TiNb5N6 (R32)

This crystal was built from ZrNb5N6 (R32; itself made from NbN by substitution) by replacing Zr by Ti.

How was it computed?
The geometry is from r2SCAN (VASP, 520 eV cutoff) under symmetry constraints. Values from PBEsol (VASP), the machine-learned potential PET-MAD-S 1.6 and LDA (Quantum ESPRESSO) follow a separate relaxation.

Computing times, on virtual CPUs of a shared server
Method | k-points | One run
r2SCAN (VASP) | 7×7×7 | not given
r2SCAN (GPAW) | 7×7×7 | 13 min on 8 CPUs
PBEsol (VASP) | 7×7×7 | not given
LDA (Quantum ESPRESSO) | 7×7×7 | not given
PET-MAD-S 1.6 | n/a | under 1 s on 1 CPU
One run is the wall time to compute the 12-atom cell from scratch, at fixed geometry with those k-points, plus any analysis of its bands, orbitals and charges, which differs between methods.

The density of states is a broadened average over interpolated bands, and can be 20% or more from the value at the Fermi level itself.

What does the calculation predict?
Method | Formation energy (eV/atom) | Volume per atom (Å³) | Bulk modulus (GPa) | Density of states within 0.4 eV of E_F (states/eV per atom)
r2SCAN | −1.441 | 10.47 | n/a | 0.29
PBEsol | −1.451 | 10.24 | n/a | 0.30
PET-MAD-S 1.6 | −1.446 | 10.49 | 237 | n/a
LDA | −1.661 | 10.07 | n/a | 0.29

It has no band gap in r2SCAN, and the states at the Fermi level are mainly Nb d and Ti d.

What is known of its stability?
At 0 K, PET-MAD-S 1.6 finds no imaginary vibration at the zone centre.

Where are the atoms?
The crystal is trigonal, R32 (No. 155, hexagonal axes), with a = 5.136 Å, c = 16.503 Å. Its sites are N 18f (0.3315, 0.3315, 0.0832); Ti 3a (0, 0, 0); Nb 9e (0, 0.3333, 1/2), 6c (0, 0, 0.3333).